Monoclinic Ga8AlInAs2P8 from first principles

Ga8AlInAs2P8 was derived from Ga4AlAsSb4 (Imm2; itself made from GaSb by substitution) by replacing Sb by P, then replacing 50% of the Al by In in an ordered pattern.

Method
We optimised the atoms and lattice with plane-wave r2SCAN in VASP, keeping the symmetry. We then ran the hybrid HSE06 (VASP) on the result.

Computing times, on virtual CPUs of a shared Intel Xeon server
Method | k-points | One run
r2SCAN (VASP) | 4×4×4 | 2.7 min on 16 CPUs
PBE0 (VASP) | 2×2×2 | 8.3 min on 16 CPUs
HSE06 (VASP) | 2×2×2 | 8.7 min on 16 CPUs
One run is the wall time to compute the 20-atom cell from scratch, at fixed geometry with those k-points, plus any analysis of its bands, orbitals and charges, which differs between methods.

The formation energy's elemental references include orthorhombic P.

Structure
Monoclinic, C2 (No. 5), with a = 5.538 Å, b = 27.715 Å, c = 5.536 Å, β = 90.0°
In 2a (0, 0.3986, 0)
Al 2b (0, 0.8985, 1/2)
Ga 2a (0, 0.9995, 0), 2b (0, 0.4996, 1/2), 2b (0, 0.2975, 1/2), 2a (0, 0.7977, 0), 2a (0, 0.2002, 0), 2b (0, 0.7011, 1/2), 2b (0, 0.1030, 1/2), 2a (0, 0.6043, 0)
As 4c (0.248, 0.5516, 0.247)
P 4c (0.262, 0.4512, 0.738), 4c (0.262, 0.3459, 0.262), 4c (0.252, 0.7491, 0.248), 4c (0.250, 0.1521, 0.252)

Properties
Method | Band gap (eV) | Formation energy (eV/atom) | Volume per atom (Å³) | Harmonic-mean electron mass (m_e)
r2SCAN | 1.71 | −0.505 | 21.24 | 0.221
HSE06 | 2.16 | n/a | n/a | n/a

In r2SCAN the gap is direct in this ordered cell; the valence edge is mainly P p and As p; the conduction edge is mainly Ga s and P s. PBE0 typically makes a semiconductor's gap 0.5 eV too wide. The hybrid PBE0 in the program VASP disagrees on the band gap, giving 2.78 eV. The tight-binding model GFN1-xTB disagrees on the volume per atom, giving 22.78 Å³.

Stability
At 0 K, the machine-learned potential MACE-MPA-0 finds no imaginary vibration in a supercell of 80 atoms.